Relaxed structures from a DFT study of Sc on Ga's site in GaAs (F-43m); neutral

They can include metastable forms, forms that only their symmetry keeps from distorting, and reference structures, such as a clean host or a free molecule. Many lattices were held, and may come from another functional.

A supercell with the defect (32 As, 31 Ga and 1 Sc atoms), relaxed in r2SCAN:
64
Lattice="0 11.3437 0 -11.3437 0 0 0 0 11.3437" pbc="T T T"
Ga -8.479 2.858 0.007
Ga -5.671 5.668 0.001
Ga 0.001 5.666 0.001
Ga -2.862 8.475 0.007
Ga -5.671 11.338 0.001
Sc 0.001 11.34 0
As -4.253 1.412 1.418
As -1.417 4.248 1.419
As -7.073 4.265 1.423
As -9.925 7.085 1.418
As -4.268 7.07 1.423
As -7.09 9.92 1.418
As -9.848 1.49 1.496
As -1.493 9.845 1.494
Ga -5.668 2.831 2.836
Ga -8.508 5.67 2.836
Ga -2.835 5.664 2.836
Ga -5.674 8.503 2.836
Ga -8.48 0.001 2.864
Ga -11.337 2.858 2.864
Ga -0.006 8.475 2.863
Ga -2.863 11.332 2.864
As -7.074 1.418 4.27
As -1.417 1.412 4.254
As -4.253 4.248 4.254
As -9.92 4.265 4.27
As -7.089 7.084 4.255
As -1.422 7.07 4.27
As -9.925 9.92 4.254
As -4.269 9.916 4.27
Ga -8.508 2.831 5.675
Ga -2.835 2.831 5.669
Ga -5.671 5.666 5.672
Ga 0 5.668 5.672
Ga -8.507 8.503 5.669
Ga -2.835 8.503 5.675
Ga -5.671 11.339 5.672
Ga 0.001 11.338 5.672
As -9.925 1.412 7.091
As -4.268 1.418 7.075
As -7.089 4.248 7.091
As -1.422 4.265 7.075
As -9.92 7.069 7.075
As -4.253 7.084 7.09
As -7.073 9.916 7.075
As -1.417 9.92 7.091
Ga -2.863 0.001 8.481
Ga -5.674 2.83 8.509
Ga -0.006 2.858 8.48
Ga -8.508 5.664 8.509
Ga -2.835 5.67 8.509
Ga -11.337 8.475 8.481
Ga -5.668 8.503 8.508
Ga -8.48 11.332 8.481
As -1.494 1.49 9.85
As -9.849 9.844 9.85
As -7.089 1.412 9.927
As -9.925 4.248 9.926
As -4.269 4.265 9.922
As -7.074 7.07 9.921
As -1.417 7.085 9.927
As -4.253 9.92 9.926
Ga -2.863 2.858 11.338
Ga -8.48 8.475 11.338

A supercell with the defect (108 As, 107 Ga and 1 Sc atoms), relaxed in r2SCAN:
216
Lattice="0 17.0155 0 -17.0155 0 0 0 0 17.0155" pbc="T T T"
Ga -11.343 0 0
Ga -5.673 0 0
Sc 0 0 0
Ga -8.508 2.838 0
Ga -14.147 2.868 0.007
Ga -5.686 5.687 0.002
Ga 0 5.673 0
Ga -14.178 8.508 0
Ga -8.508 8.508 0
Ga -2.837 8.508 0
Ga -11.329 11.329 0.002
Ga 0 11.343 0
Ga -2.868 14.148 0.007
Ga -8.508 14.178 0
As -9.925 1.418 1.418
As -4.255 1.419 1.419
As -12.737 4.278 1.422
As -7.092 4.256 1.42
As -1.419 4.255 1.419
As -15.598 7.091 1.418
As -9.919 7.096 1.422
As -4.256 7.091 1.42
As -12.76 9.924 1.42
As -7.097 9.919 1.422
As -1.418 9.924 1.418
As -4.279 12.737 1.422
As -15.597 12.76 1.419
As -9.924 12.76 1.42
As -12.761 15.597 1.419
As -7.091 15.597 1.418
As -15.518 1.498 1.498
As -1.498 15.518 1.498
Ga -8.508 0 2.837
Ga -11.338 2.838 2.838
Ga -5.673 2.836 2.836
Ga -14.177 5.678 2.838
Ga -8.507 5.673 2.838
Ga -2.836 5.673 2.836
Ga -11.342 8.509 2.838
Ga -5.673 8.507 2.838
Ga 0 8.508 2.837
Ga -14.179 11.343 2.836
Ga -8.509 11.343 2.838
Ga -2.838 11.338 2.838
Ga -11.342 14.18 2.836
Ga -5.677 14.178 2.838
Ga -14.147 0.007 2.868
Ga -17.008 2.868 2.868
Ga -0.007 14.148 2.868
Ga -2.868 17.008 2.868
As -12.737 1.422 4.279
As -7.092 1.419 4.256
As -1.419 1.419 4.255
As -15.594 4.278 4.279
As -9.924 4.256 4.257
As -4.254 4.254 4.254
As -12.759 7.092 4.257
As -7.09 7.09 4.256
As -1.42 7.091 4.256
As -15.596 9.924 4.256
As -9.926 9.926 4.256
As -4.257 9.923 4.257
As -1.422 12.737 4.279
As -12.762 12.761 4.254
As -7.092 12.759 4.257
As -15.597 15.597 4.255
As -9.924 15.596 4.256
As -4.279 15.594 4.279
Ga -5.686 0.002 5.686
Ga 0 0 5.673
Ga -14.177 2.838 5.677
Ga -8.507 2.838 5.673
Ga -2.836 2.836 5.673
Ga -11.342 5.673 5.673
Ga -5.671 5.672 5.671
Ga -0.002 5.687 5.686
Ga -14.177 8.509 5.673
Ga -8.508 8.508 5.672
Ga -2.838 8.507 5.673
Ga -17.013 11.329 5.686
Ga -11.344 11.344 5.671
Ga -5.673 11.343 5.673
Ga -14.179 14.18 5.673
Ga -8.509 14.177 5.673
Ga -2.838 14.178 5.677
Ga -11.329 17.014 5.686
As -15.598 1.418 7.091
As -9.919 1.421 7.097
As -4.256 1.419 7.092
As -12.759 4.256 7.092
As -7.09 4.256 7.09
As -1.42 4.256 7.092
As -15.594 7.096 7.097
As -9.925 7.09 7.091
As -4.256 7.09 7.09
As -12.76 9.926 7.09
As -7.091 9.925 7.091
As -1.421 9.919 7.097
As -15.596 12.76 7.092
As -9.926 12.76 7.09
As -4.257 12.759 7.092
As -12.76 15.596 7.092
As -7.097 15.594 7.097
As -1.418 15.597 7.091
Ga -14.178 0 8.508
Ga -8.508 0 8.508
Ga -2.837 0 8.508
Ga -11.342 2.838 8.509
Ga -5.673 2.838 8.507
Ga 0 2.838 8.508
Ga -14.177 5.673 8.509
Ga -8.508 5.673 8.508
Ga -2.838 5.673 8.507
Ga -11.343 8.508 8.508
Ga -5.672 8.508 8.508
Ga 0 8.508 8.508
Ga -14.177 11.343 8.507
Ga -8.508 11.343 8.508
Ga -2.838 11.343 8.509
Ga -11.342 14.177 8.507
Ga -5.673 14.177 8.509
Ga 0 14.178 8.508
As -12.76 1.419 9.924
As -7.097 1.421 9.919
As -1.418 1.418 9.925
As -15.596 4.256 9.924
As -9.926 4.256 9.926
As -4.257 4.256 9.924
As -12.76 7.09 9.926
As -7.091 7.09 9.925
As -1.421 7.096 9.919
As -15.594 9.919 9.919
As -9.925 9.925 9.925
As -4.256 9.926 9.926
As -12.759 12.759 9.924
As -7.09 12.76 9.926
As -1.42 12.76 9.924
As -15.598 15.597 9.925
As -9.919 15.594 9.919
As -4.256 15.596 9.924
Ga -11.329 0.002 11.329
Ga 0 0 11.343
Ga -14.179 2.836 11.342
Ga -8.509 2.838 11.342
Ga -2.838 2.838 11.338
Ga -17.013 5.687 11.329
Ga -11.344 5.672 11.344
Ga -5.673 5.673 11.342
Ga -14.177 8.507 11.342
Ga -8.508 8.508 11.343
Ga -2.838 8.509 11.342
Ga -11.342 11.343 11.342
Ga -5.672 11.344 11.344
Ga -0.002 11.329 11.329
Ga -14.177 14.178 11.338
Ga -8.507 14.177 11.342
Ga -2.836 14.18 11.342
Ga -5.686 17.014 11.329
As -4.279 1.422 12.737
As -1.422 4.278 12.737
As -15.594 12.737 12.737
As -12.737 15.594 12.737
As -15.597 1.419 12.761
As -9.924 1.419 12.76
As -12.762 4.254 12.762
As -7.092 4.256 12.759
As -15.596 7.091 12.76
As -9.926 7.09 12.76
As -4.257 7.092 12.759
As -12.759 9.923 12.759
As -7.09 9.926 12.76
As -1.42 9.924 12.76
As -9.924 12.759 12.759
As -4.254 12.761 12.762
As -7.092 15.596 12.76
As -1.419 15.597 12.761
Ga -2.868 0.007 14.147
Ga -0.007 2.868 14.147
Ga -17.008 14.148 14.147
Ga -14.147 17.008 14.147
Ga -8.508 0 14.178
Ga -11.342 2.836 14.179
Ga -5.677 2.838 14.177
Ga -14.179 5.673 14.179
Ga -8.509 5.673 14.177
Ga -2.838 5.678 14.177
Ga -11.342 8.507 14.177
Ga -5.673 8.509 14.177
Ga 0 8.508 14.178
Ga -14.177 11.338 14.177
Ga -8.507 11.343 14.177
Ga -2.836 11.343 14.179
Ga -11.338 14.178 14.177
Ga -5.673 14.18 14.179
As -1.498 1.498 15.518
As -15.518 15.518 15.518
As -12.761 1.419 15.597
As -7.091 1.418 15.598
As -15.597 4.255 15.597
As -9.924 4.256 15.596
As -4.279 4.278 15.594
As -12.76 7.091 15.596
As -7.097 7.096 15.594
As -1.418 7.091 15.598
As -15.598 9.924 15.598
As -9.919 9.919 15.594
As -4.256 9.924 15.596
As -12.737 12.737 15.594
As -7.092 12.76 15.596
As -1.419 12.76 15.597
As -9.925 15.597 15.598
As -4.255 15.597 15.597
Ga -2.868 2.868 17.008
Ga -11.329 5.687 17.013
Ga -5.686 11.329 17.013
Ga -14.147 14.148 17.008

A supercell with the defect (32 As, 31 Ga and 1 Sc atoms), relaxed in HSE06 with r2SCAN's correction to the forces for the k-mesh:
64
Lattice="0 11.3332 0 -11.3332 0 0 0 0 11.3332" pbc="T T T"
Ga -8.472 2.861 0.005
Ga -5.667 5.667 0
Ga -0.001 5.665 0.001
Ga -2.862 8.471 0.005
Ga -5.667 11.332 0.001
Sc -0.003 11.331 0.003
As -4.25 1.416 1.416
As -1.417 4.249 1.417
As -7.068 4.266 1.421
As -9.916 7.083 1.416
As -4.265 7.068 1.421
As -7.084 9.916 1.416
As -9.837 1.496 1.493
As -1.497 9.836 1.497
Ga -5.664 2.833 2.833
Ga -8.5 5.669 2.833
Ga -2.833 5.663 2.833
Ga -5.67 8.5 2.834
Ga -8.473 0.005 2.861
Ga -11.328 2.86 2.861
Ga -0.005 8.471 2.862
Ga -2.862 11.328 2.862
As -1.416 1.416 4.25
As -4.249 4.25 4.25
As -7.083 7.083 4.25
As -9.916 9.917 4.249
As -7.068 1.422 4.265
As -9.912 4.266 4.265
As -1.421 7.068 4.265
As -4.265 9.913 4.265
Ga -5.667 0.001 5.667
Ga -8.501 2.833 5.669
Ga -2.833 2.833 5.664
Ga -5.667 5.666 5.667
Ga 0 5.667 5.667
Ga -8.5 8.5 5.664
Ga -2.834 8.5 5.67
Ga -0.001 11.332 5.667
As -9.916 1.416 7.083
As -4.264 1.422 7.068
As -7.083 4.25 7.083
As -1.421 4.266 7.068
As -9.911 7.069 7.068
As -4.25 7.083 7.083
As -7.068 9.913 7.068
As -1.416 9.916 7.084
Ga -2.861 0.005 8.473
Ga -5.669 2.833 8.501
Ga -0.005 2.861 8.472
Ga -8.5 5.664 8.5
Ga -2.833 5.669 8.5
Ga -11.328 8.472 8.473
Ga -5.664 8.5 8.5
Ga -8.472 11.328 8.472
As -1.493 1.496 9.838
As -9.838 9.84 9.838
As -7.083 1.416 9.916
As -9.916 4.25 9.916
As -4.265 4.266 9.911
As -7.068 7.069 9.911
As -1.416 7.083 9.917
As -4.249 9.916 9.916
Ga -2.861 2.86 11.328
Ga -8.473 8.472 11.328

A supercell with the defect (32 As, 31 Ga and 1 Sc atoms), relaxed in PBEsol with r2SCAN's correction to the forces for the k-mesh:
64
Lattice="0 11.3667 0 -11.3667 0 0 0 0 11.3667" pbc="T T T"
Ga -5.684 0 0
Sc 0 0 0
Ga -8.5 2.867 0.006
Ga -5.684 5.683 0
Ga 0 5.683 0
Ga -2.868 8.499 0.006
As -4.261 1.421 1.42
As -7.089 4.278 1.425
As -1.42 4.262 1.42
As -9.946 7.106 1.42
As -4.277 7.09 1.425
As -7.105 9.947 1.42
As -9.877 1.49 1.489
As -1.489 9.878 1.489
Ga -5.68 2.84 2.841
Ga -8.526 5.686 2.841
Ga -2.841 5.68 2.841
Ga -5.687 8.525 2.841
Ga -8.5 0.005 2.867
Ga -11.361 2.867 2.867
Ga -0.006 8.499 2.867
Ga -2.868 11.361 2.867
As -7.089 1.426 4.277
As -1.42 1.421 4.261
As -9.941 4.278 4.277
As -4.262 4.263 4.262
As -7.104 7.105 4.262
As -1.425 7.09 4.277
As -9.946 9.947 4.261
As -4.277 9.941 4.277
Ga -5.684 0 5.684
Ga 0 0 5.684
Ga -8.526 2.84 5.687
Ga -2.841 2.84 5.68
Ga -5.684 5.683 5.684
Ga 0 5.683 5.684
Ga -8.526 8.525 5.68
Ga -2.841 8.525 5.687
As -9.946 1.421 7.105
As -4.277 1.426 7.089
As -7.104 4.263 7.104
As -1.425 4.278 7.089
As -9.941 7.09 7.089
As -4.262 7.105 7.104
As -7.089 9.941 7.089
As -1.42 9.947 7.105
Ga -2.868 0.005 8.5
Ga -5.687 2.84 8.526
Ga -0.006 2.867 8.5
Ga -8.526 5.68 8.526
Ga -2.841 5.686 8.526
Ga -11.361 8.499 8.5
Ga -5.68 8.525 8.526
Ga -8.5 11.361 8.5
As -7.105 1.421 9.946
As -1.489 1.49 9.877
As -9.946 4.262 9.946
As -4.277 4.278 9.941
As -7.089 7.09 9.941
As -1.42 7.106 9.946
As -9.877 9.878 9.877
As -4.261 9.947 9.946
Ga -2.868 2.867 11.361
Ga -8.5 8.499 11.361
